Crystal record: Mo4V5CrCo2 (C2/m)

This crystal was built from Mo2Cr3Fe (R-3m) by replacing 83.3% of the Cr by Mn in an ordered pattern, then replacing Fe by Co, then replacing Mn by V.

The geometry is from r2SCAN (our DFT code, 500 eV cutoff) under symmetry constraints. Values from PBEsol (our DFT code) and the machine-learned potential PET-OMat-S follow a separate relaxation.

Computing times, on virtual CPUs of a shared AMD EPYC server
Method | k-points | One run
r2SCAN (our DFT code) | 7×7×4 | 98 s on 1 CPU
PBEsol (our DFT code) | 7×7×4 | 39 s on 2 CPUs
mBEEF (VASP) | 7×7×4 | not given
r2SCAN (our DFT code, second run) | 7×7×4 | 1.9 min on 2 CPUs
PET-OMat-S | n/a | under 1 s on 1 CPU
One run is the wall time to compute the 12-atom cell from scratch, at fixed geometry with those k-points, plus any analysis of its bands, orbitals and charges, which differs between methods.

The properties listed below are for a state with no moment on Co or Cr. The density of states is a broadened average over interpolated bands, and can be 20% or more from the value at the Fermi level itself.

The crystal is monoclinic (C2/m). Its primitive cell in POSCAR format:
Mo4V5CrCo2
1.0
-4.7775 -0.0181 0.0204
2.373 -4.1465 -0.0204
2.3488 -1.3561 8.0347
V Cr Co Mo
5 1 2 4
Direct
0.25 0.25 0.25
0.75 0.75 0.75
0.75 0.75 0.25
0.25 0.25 0.75
0.25 0.75 0.25
0.75 0.25 0.75
0.9993 0.0007 0.9992
0.5007 0.4993 0.5008
0.1833 0.8167 0.5586
0.6869 0.3131 0.0549
0.3167 0.6833 0.9414
0.8131 0.1869 0.4451

At 0 K, PET-OMat-S finds no imaginary vibration in a supercell of 48 atoms. In r2SCAN it is unstable against its elements.

Property | r2SCAN | PBEsol | PET-OMat-S
Formation energy (eV/atom) | 0.073 | −0.007 | −0.005
Volume per atom (Å³) | 13.31 | 13.08 | 13.59
Bulk modulus (GPa) | 244 | 248 | 205
Density of states within 0.4 eV of E_F (states/eV per atom) | 1.26 | 1.32 | n/a
Shear modulus (GPa) | 78 | 81 | 56

It has no band gap in r2SCAN, and the states at the Fermi level are mainly V d and Mo d.